Relaxed structures: InGaBi2

Films of InGaBi2 with (001) faces were cut to different thicknesses. Each has the bulk's composition, and bare surfaces. The in-plane lattice was held at the bulk's, and all atoms relaxed.

InGaBi2 (P-4m2), relaxed in LDA (Quantum ESPRESSO):
{"group": "P-4m2", "cell": {"a": 4.685, "c": 4.901}, "sites": [["Bi", "2g", 0, 0.5, 0.6157], ["Ga", "1b", 0.5, 0.5, 0], ["In", "1a", 0, 0, 0]]}

The (001) surface of InGaBi2 (P-4m2), 4.7 Å film, relaxed in LDA (Quantum ESPRESSO):
4
Lattice="4.6809 0 0 0 4.6809 0 0 0 16.7396" pbc="T T F"
Bi 0 2.34 6.565
In 0 0 8.37
Ga 2.34 2.34 8.37
Bi 2.34 0 10.174

The (001) surface of InGaBi2 (P-4m2), 9.5 Å film, relaxed in LDA (Quantum ESPRESSO):
8
Lattice="4.6809 0 0 0 4.6809 0 0 0 21.4795" pbc="T T F"
Bi 0 2.34 6.543
In 0 0 8.284
Ga 2.34 2.34 8.288
Bi 2.34 0 10.168
Bi 0 2.34 11.311
In 0 0 13.195
Ga 2.34 2.34 13.191
Bi 2.34 0 14.937

The (001) surface of InGaBi2 (P-4m2), 14.2 Å film, relaxed in LDA (Quantum ESPRESSO):
12
Lattice="4.6809 0 0 0 4.6809 0 0 0 26.2194" pbc="T T F"
Bi 0 2.34 6.495
In 0 0 8.24
Ga 2.34 2.34 8.247
Bi 2.34 0 10.119
Bi 0 2.34 11.263
In 0 0 13.11
Ga 2.34 2.34 13.11
Bi 2.34 0 14.956
Bi 0 2.34 16.1
In 0 0 17.979
Ga 2.34 2.34 17.973
Bi 2.34 0 19.724

The (001) surface of InGaBi2 (P-4m2), 19.0 Å film, relaxed in LDA (Quantum ESPRESSO):
16
Lattice="4.6809 0 0 0 4.6809 0 0 0 30.9593" pbc="T T F"
Bi 0 2.34 6.436
In 0 0 8.166
Ga 2.34 2.34 8.168
Bi 2.34 0 10.042
Bi 0 2.34 11.168
In 0 0 13.022
Ga 2.34 2.34 13.022
Bi 2.34 0 14.856
Bi 0 2.34 16.103
In 0 0 17.937
Ga 2.34 2.34 17.937
Bi 2.34 0 19.792
Bi 0 2.34 20.917
In 0 0 22.793
Ga 2.34 2.34 22.792
Bi 2.34 0 24.523
